Monoclinic Fe2Co5Ni4Pd from first principles

Fe2Co5Ni4Pd was derived from Fe2Co5Ni5 (C2/m) by replacing 20% of the Ni by Pd in an ordered pattern.

The geometry is from PBEsol (420 eV cutoff) under symmetry constraints. Single-point runs followed with the hybrid HSE06. Values from the machine-learned potential PET-OMat-S follow a separate relaxation.

Computing times, on virtual CPUs of a shared Intel Xeon server
Method | k-points | One run
PBEsol | 9×9×4 | 1.8 min on 6 CPUs
r2SCAN | 9×9×4 | 4.2 min on 2 CPUs
HSE06 | 9×9×4 | 5.9 min on 16 CPUs
PET-OMat-S | n/a | under 1 s on 1 CPU
One run is the wall time to compute the 12-atom cell from scratch, at fixed geometry with those k-points, plus any analysis of its bands, orbitals and charges, which differs between methods.

HSE06 tends to make a metal's bands too wide and its moments too large, so a GGA is often nearer to measurement. The density of states is a broadened average over interpolated bands, and can be 20% or more from the value at the Fermi level itself. The spins were started parallel, and another order may lie lower.

The crystal is monoclinic (C2/m). Its primitive cell in POSCAR format:
Fe2Co5Ni4Pd
1.0
3.7155 3.7003 -1.7737
3.7155 3.7003 1.7737
2.5322 -7.4407 0
Fe Co Pd Ni
2 5 1 4
Direct
0.0888 0.0888 0.7606
0.9112 0.9112 0.2394
0 0 0
0.1765 0.1765 0.5019
0.8235 0.8235 0.4981
0.2436 0.2436 0.2455
0.7564 0.7564 0.7545
0.5 0.5 0.5
0.3345 0.3345 0.0008
0.6655 0.6655 0.9992
0.4162 0.4162 0.7561
0.5838 0.5838 0.2439

Property | Method and value
Formation energy (eV/atom) | PBEsol gives 0.005, PET-OMat-S gives −0.007
Spin moment per atom (μB) | PBEsol gives 1.37, HSE06 gives 1.59
Volume per atom (Å³) | PBEsol gives 10.94, PET-OMat-S gives 11.41
Bulk modulus (GPa) | PET-OMat-S gives 177
Density of states within 0.4 eV of E_F (states/eV per atom) | PBEsol gives 1.01, HSE06 gives 0.28

It has no band gap in PBEsol, and the states at the Fermi level are mainly Co d and Ni d. It has none in HSE06 either.

At 0 K, PET-OMat-S finds no imaginary vibration in a supercell of 48 atoms. Its PBEsol energy of mixing from Fe2Co5Ni5 and Fe2Co5Pd5 in the C2/m structure is +9 meV/atom.